Relaxed structures: Cd4SSe2Te

In Cd4SSe2Te, one S atom in 4 was replaced by N, O or P. All runs used one cell of 32 atoms, in which the atoms and the lattice relaxed.

Cd4SSe2Te (Amm2), relaxed in r2SCAN+rVV10 (our DFT code):
{"group": "Amm2", "cell": {"a": 4.342, "b": 8.698, "c": 12.276}, "sites": [["Cd", "2a", 0, 0, 0.5114], ["Cd", "2a", 0, 0, 0.9922], ["Cd", "4e", 0.5, 0.2332, 0.7485], ["S", "2b", 0.5, 0, 0.8758], ["Se", "4d", 0, 0.2455, 0.1252], ["Te", "2b", 0.5, 0, 0.3732]]}

N substituting for S in Cd4SSe2Te (Amm2), 1 in 4, relaxed in r2SCAN (our DFT code):
{"group": "Imm2", "cell": {"a": 8.72, "b": 16.971, "c": 12.344}, "sites": [["Cd", "4c", 0.1996, 0, 0.2307], ["Cd", "4c", 0.2302, 0.5, 0.2523], ["Cd", "4d", 0, 0.1071, 0.0273], ["Cd", "4d", 0, 0.1253, 0.4818], ["Cd", "4d", 0, 0.3735, 0.0033], ["Cd", "4d", 0, 0.3789, 0.486], ["Cd", "8e", 0.2303, 0.2517, 0.2527], ["N", "2a", 0, 0, 0.1258], ["S", "2b", 0, 0.5, 0.1238], ["S", "4d", 0, 0.2481, 0.1243], ["Se", "8e", 0.2403, 0.1239, 0.8811], ["Se", "8e", 0.2463, 0.3784, 0.8703], ["Te", "2a", 0, 0, 0.6285], ["Te", "2b", 0, 0.5, 0.6377], ["Te", "4d", 0, 0.2498, 0.6282]]}

N substituting for S in Cd4SSe2Te (Amm2), 1 in 4, relaxed in PBEsol (our DFT code):
{"group": "Imm2", "cell": {"a": 8.645, "b": 16.801, "c": 12.226}, "sites": [["Cd", "4c", 0.1997, 0, 0.2306], ["Cd", "4c", 0.2302, 0.5, 0.2521], ["Cd", "4d", 0, 0.1076, 0.0269], ["Cd", "4d", 0, 0.1255, 0.4818], ["Cd", "4d", 0, 0.3736, 0.0037], ["Cd", "4d", 0, 0.3793, 0.4861], ["Cd", "8e", 0.2301, 0.2515, 0.2524], ["N", "2a", 0, 0, 0.1254], ["S", "2b", 0, 0.5, 0.1239], ["S", "4d", 0, 0.2479, 0.124], ["Se", "8e", 0.2398, 0.124, 0.8812], ["Se", "8e", 0.2458, 0.3787, 0.8703], ["Te", "2a", 0, 0, 0.6285], ["Te", "2b", 0, 0.5, 0.639], ["Te", "4d", 0, 0.25, 0.6284]]}

N substituting for S in Cd4SSe2Te (Amm2), 1 in 4, relaxed in r2SCAN+rVV10 (our DFT code):
{"group": "Imm2", "cell": {"a": 8.674, "b": 16.845, "c": 12.295}, "sites": [["Cd", "4c", 0.1993, 0, 0.2307], ["Cd", "4c", 0.2303, 0.5, 0.2523], ["Cd", "4d", 0, 0.1074, 0.0273], ["Cd", "4d", 0, 0.1255, 0.4813], ["Cd", "4d", 0, 0.3736, 0.0034], ["Cd", "4d", 0, 0.3794, 0.4855], ["Cd", "8e", 0.2302, 0.2516, 0.2526], ["N", "2a", 0, 0, 0.1256], ["S", "2b", 0, 0.5, 0.124], ["S", "4d", 0, 0.2481, 0.1241], ["Se", "8e", 0.2393, 0.124, 0.8815], ["Se", "8e", 0.2456, 0.3787, 0.8703], ["Te", "2a", 0, 0, 0.6284], ["Te", "2b", 0, 0.5, 0.6385], ["Te", "4d", 0, 0.25, 0.6282]]}

N substituting for S in Cd4SSe2Te (Amm2), 1 in 4, relaxed in HSE06 (our DFT code):
{"group": "Imm2", "cell": {"a": 8.729, "b": 16.95, "c": 12.398}, "sites": [["Cd", "4c", 0.1992, 0, 0.2307], ["Cd", "4c", 0.2301, 0.5, 0.252], ["Cd", "4d", 0, 0.1068, 0.0273], ["Cd", "4d", 0, 0.1254, 0.4818], ["Cd", "4d", 0, 0.3735, 0.0032], ["Cd", "4d", 0, 0.3789, 0.4858], ["Cd", "8e", 0.2303, 0.2517, 0.2527], ["N", "2a", 0, 0, 0.126], ["S", "2b", 0, 0.5, 0.1238], ["S", "4d", 0, 0.2482, 0.1247], ["Se", "8e", 0.2409, 0.1237, 0.8809], ["Se", "8e", 0.2468, 0.3783, 0.8704], ["Te", "2a", 0, 0, 0.6285], ["Te", "2b", 0, 0.5, 0.6378], ["Te", "4d", 0, 0.2499, 0.6286]]}

O substituting for S in Cd4SSe2Te (Amm2), 1 in 4, relaxed in r2SCAN (our DFT code):
{"group": "Imm2", "cell": {"a": 8.683, "b": 17.304, "c": 12.217}, "sites": [["Cd", "4c", 0.2095, 0, 0.236], ["Cd", "4c", 0.2323, 0.5, 0.2519], ["Cd", "4d", 0, 0.1116, 0.0241], ["Cd", "4d", 0, 0.125, 0.4869], ["Cd", "4d", 0, 0.3747, 0.001], ["Cd", "4d", 0, 0.3763, 0.4902], ["Cd", "8e", 0.2332, 0.2532, 0.2535], ["O", "2a", 0, 0, 0.1264], ["S", "2b", 0, 0.5, 0.122], ["S", "4d", 0, 0.2489, 0.1237], ["Se", "8e", 0.2402, 0.1225, 0.8817], ["Se", "8e", 0.2496, 0.3772, 0.8676], ["Te", "2a", 0, 0, 0.6268], ["Te", "2b", 0, 0.5, 0.6319], ["Te", "4d", 0, 0.2491, 0.6273]]}

O substituting for S in Cd4SSe2Te (Amm2), 1 in 4, relaxed in PBEsol (our DFT code):
{"group": "Imm2", "cell": {"a": 8.612, "b": 17.121, "c": 12.122}, "sites": [["Cd", "4c", 0.2093, 0, 0.2362], ["Cd", "4c", 0.2316, 0.5, 0.2515], ["Cd", "4d", 0, 0.1121, 0.0237], ["Cd", "4d", 0, 0.1251, 0.4866], ["Cd", "4d", 0, 0.3746, 0.0016], ["Cd", "4d", 0, 0.3765, 0.4899], ["Cd", "8e", 0.2326, 0.2531, 0.2533], ["O", "2a", 0, 0, 0.126], ["S", "2b", 0, 0.5, 0.1219], ["S", "4d", 0, 0.2488, 0.1237], ["Se", "8e", 0.2403, 0.1226, 0.8814], ["Se", "8e", 0.249, 0.3772, 0.868], ["Te", "2a", 0, 0, 0.6271], ["Te", "2b", 0, 0.5, 0.6326], ["Te", "4d", 0, 0.2492, 0.6277]]}

O substituting for S in Cd4SSe2Te (Amm2), 1 in 4, relaxed in r2SCAN+rVV10 (our DFT code):
{"group": "Imm2", "cell": {"a": 8.638, "b": 17.206, "c": 12.145}, "sites": [["Cd", "4c", 0.2093, 0, 0.2359], ["Cd", "4c", 0.2319, 0.5, 0.2518], ["Cd", "4d", 0, 0.1116, 0.025], ["Cd", "4d", 0, 0.1251, 0.4866], ["Cd", "4d", 0, 0.3746, 0.0008], ["Cd", "4d", 0, 0.3765, 0.4897], ["Cd", "8e", 0.2329, 0.2535, 0.2536], ["O", "2a", 0, 0, 0.1264], ["S", "2b", 0, 0.5, 0.1216], ["S", "4d", 0, 0.249, 0.1234], ["Se", "8e", 0.2392, 0.1225, 0.8819], ["Se", "8e", 0.2492, 0.3772, 0.8674], ["Te", "2a", 0, 0, 0.6268], ["Te", "2b", 0, 0.5, 0.6322], ["Te", "4d", 0, 0.2492, 0.6273]]}

O substituting for S in Cd4SSe2Te (Amm2), 1 in 4, relaxed in HSE06 (our DFT code):
{"group": "Imm2", "cell": {"a": 8.693, "b": 17.317, "c": 12.245}, "sites": [["Cd", "4c", 0.2099, 0, 0.2361], ["Cd", "4c", 0.2326, 0.5, 0.2517], ["Cd", "4d", 0, 0.1118, 0.0228], ["Cd", "4d", 0, 0.125, 0.4873], ["Cd", "4d", 0, 0.3748, 0.001], ["Cd", "4d", 0, 0.3762, 0.4909], ["Cd", "8e", 0.2334, 0.2529, 0.2533], ["O", "2a", 0, 0, 0.1265], ["S", "2b", 0, 0.5, 0.1222], ["S", "4d", 0, 0.2487, 0.124], ["Se", "8e", 0.2412, 0.1226, 0.8814], ["Se", "8e", 0.2499, 0.3772, 0.8679], ["Te", "2a", 0, 0, 0.6268], ["Te", "2b", 0, 0.5, 0.6319], ["Te", "4d", 0, 0.249, 0.6274]]}

P substituting for S in Cd4SSe2Te (Amm2), 1 in 4, relaxed in r2SCAN (our DFT code):
{"group": "Imm2", "cell": {"a": 8.645, "b": 17.342, "c": 12.546}, "sites": [["Cd", "4c", 0.2215, 0, 0.2532], ["Cd", "4c", 0.2333, 0.5, 0.2525], ["Cd", "4d", 0, 0.1221, 0.01], ["Cd", "4d", 0, 0.1259, 0.488], ["Cd", "4d", 0, 0.3749, 0.0106], ["Cd", "4d", 0, 0.3765, 0.4867], ["Cd", "8e", 0.2314, 0.2491, 0.2508], ["P", "2a", 0, 0, 0.1211], ["S", "2b", 0, 0.5, 0.1252], ["S", "4d", 0, 0.2502, 0.1234], ["Se", "8e", 0.2436, 0.3751, 0.8756], ["Se", "8e", 0.2458, 0.126, 0.873], ["Te", "2a", 0, 0, 0.6257], ["Te", "2b", 0, 0.5, 0.6295], ["Te", "4d", 0, 0.2512, 0.626]]}

P substituting for S in Cd4SSe2Te (Amm2), 1 in 4, relaxed in PBEsol (our DFT code):
{"group": "Imm2", "cell": {"a": 8.564, "b": 17.185, "c": 12.425}, "sites": [["Cd", "4c", 0.2213, 0, 0.253], ["Cd", "4c", 0.2333, 0.5, 0.2525], ["Cd", "4d", 0, 0.1223, 0.0101], ["Cd", "4d", 0, 0.1259, 0.4878], ["Cd", "4d", 0, 0.375, 0.0109], ["Cd", "4d", 0, 0.3768, 0.4871], ["Cd", "8e", 0.2313, 0.2492, 0.2506], ["P", "2a", 0, 0, 0.1208], ["S", "2b", 0, 0.5, 0.1253], ["S", "4d", 0, 0.25, 0.1232], ["Se", "8e", 0.2431, 0.3751, 0.8754], ["Se", "8e", 0.2454, 0.126, 0.8731], ["Te", "2a", 0, 0, 0.6256], ["Te", "2b", 0, 0.5, 0.6302], ["Te", "4d", 0, 0.2512, 0.626]]}

P substituting for S in Cd4SSe2Te (Amm2), 1 in 4, relaxed in r2SCAN+rVV10 (our DFT code):
{"group": "Imm2", "cell": {"a": 8.596, "b": 17.255, "c": 12.472}, "sites": [["Cd", "4c", 0.2212, 0, 0.2531], ["Cd", "4c", 0.2334, 0.5, 0.2528], ["Cd", "4d", 0, 0.1223, 0.0101], ["Cd", "4d", 0, 0.1259, 0.4875], ["Cd", "4d", 0, 0.3751, 0.0111], ["Cd", "4d", 0, 0.3768, 0.4867], ["Cd", "8e", 0.2312, 0.2489, 0.2508], ["P", "2a", 0, 0, 0.1208], ["S", "2b", 0, 0.5, 0.1255], ["S", "4d", 0, 0.2501, 0.1231], ["Se", "8e", 0.2429, 0.3751, 0.8757], ["Se", "8e", 0.2453, 0.1262, 0.8729], ["Te", "2a", 0, 0, 0.6254], ["Te", "2b", 0, 0.5, 0.6301], ["Te", "4d", 0, 0.2513, 0.6258]]}

P substituting for S in Cd4SSe2Te (Amm2), 1 in 4, relaxed in HSE06 (our DFT code):
{"group": "Imm2", "cell": {"a": 8.689, "b": 17.353, "c": 12.534}, "sites": [["Cd", "4c", 0.2224, 0, 0.2528], ["Cd", "4c", 0.2331, 0.5, 0.252], ["Cd", "4d", 0, 0.1221, 0.0097], ["Cd", "4d", 0, 0.1259, 0.4881], ["Cd", "4d", 0, 0.3748, 0.01], ["Cd", "4d", 0, 0.3762, 0.4863], ["Cd", "8e", 0.2315, 0.2492, 0.2506], ["P", "2a", 0, 0, 0.1214], ["S", "2b", 0, 0.5, 0.1252], ["S", "4d", 0, 0.2502, 0.1239], ["Se", "8e", 0.2444, 0.3749, 0.8761], ["Se", "8e", 0.2463, 0.1259, 0.8731], ["Te", "2a", 0, 0, 0.6263], ["Te", "2b", 0, 0.5, 0.6294], ["Te", "4d", 0, 0.2513, 0.6266]]}

P substituting for S in Cd4SSe2Te (Amm2), 1 in 4, relaxed in LDA (CP2K):
{"group": "Imm2", "cell": {"a": 8.518, "b": 17.122, "c": 12.316}, "sites": [["Cd", "4c", 0.2219, 0, 0.2531], ["Cd", "4c", 0.2337, 0.5, 0.2528], ["Cd", "4d", 0, 0.1224, 0.0095], ["Cd", "4d", 0, 0.1258, 0.488], ["Cd", "4d", 0, 0.3749, 0.0103], ["Cd", "4d", 0, 0.3768, 0.4875], ["Cd", "8e", 0.2317, 0.2492, 0.251], ["P", "2a", 0, 0, 0.1206], ["S", "2b", 0, 0.5, 0.1252], ["S", "4d", 0, 0.2499, 0.123], ["Se", "8e", 0.2433, 0.3751, 0.8753], ["Se", "8e", 0.2454, 0.126, 0.8732], ["Te", "2a", 0, 0, 0.6255], ["Te", "2b", 0, 0.5, 0.6304], ["Te", "4d", 0, 0.2512, 0.6259]]}
